Tetragonal AgCu2AsSe4 from first principles

This crystal was derived from AgCu2PSe4 (I-42m) by replacing P by As.

We optimised the atoms and lattice with plane-wave r2SCAN, keeping the symmetry. For comparison we relaxed it with PBEsol.

Computing times, on virtual CPUs of a shared AMD EPYC server
Method | k-points | One run
r2SCAN | 10×10×10 | 3.7 min on 1 CPU
PBEsol | 10×10×10 | 3.1 min on 1 CPU
HSE06 | 10×10×10 | 2.9 min on 16 CPUs
One run is the wall time to compute the 8-atom cell from scratch, at fixed geometry with those k-points, plus any analysis of its bands, orbitals and charges, which differs between methods.

For the thermal conductivity, force constants were fitted to randomly displaced supercells, with k-meshes of their own, for the phonons' Boltzmann equation with three-phonon, four-phonon and isotope scattering. The crystal is perfect, ordered and at its 0 K volume, and conduction and scattering by electrons are left out. With r2SCAN or PBEsol, half of about 90 measured crystals came within a fifth and nine in ten within a factor of 2, not counting the softest and most anharmonic, for which no value is given. Heat that tunnels between modes is added, by Wigner's formula. Where a gap was too narrow for Born charges, long-range dipole forces are left out, which in tests changed a value by up to about 10%. A random alloy can conduct several times less than an ordered one, and tens of times less if its masses differ widely. A learned potential lacks long-range dipole forces, and is typically 10 to 25% from DFT.

The crystal is tetragonal (I-42m). Its primitive cell in JSON:
{"lattice_angstrom": [[-2.902, 2.902, 5.4051], [2.902, -2.902, 5.4051], [2.902, 2.902, -5.4051]], "species": ["As", "Cu", "Cu", "Se", "Se", "Se", "Se", "Ag"], "fractional": [[0.5, 0.5, 0.0], [0.25, 0.75, 0.5], [0.75, 0.25, 0.5], [0.1309, 0.5972, 0.0], [0.4028, 0.4028, 0.5338], [0.5972, 0.1309, 0.0], [0.8691, 0.8691, 0.4662], [0.0, 0.0, 0.0]]}

Property | r2SCAN | PBEsol
Formation energy (eV/atom) | −0.170 | −0.094
Volume per atom (Å³) | 22.76 | 22.21
Mean lattice thermal conductivity at 300 K (W/(m K)) | 1.17 | 1.43
Bulk modulus (GPa) | n/a | 67

It has no band gap in r2SCAN, and the states at the Fermi level are mainly Se p and Cu d.

At 0 K, r2SCAN finds no imaginary vibration at the zone centre.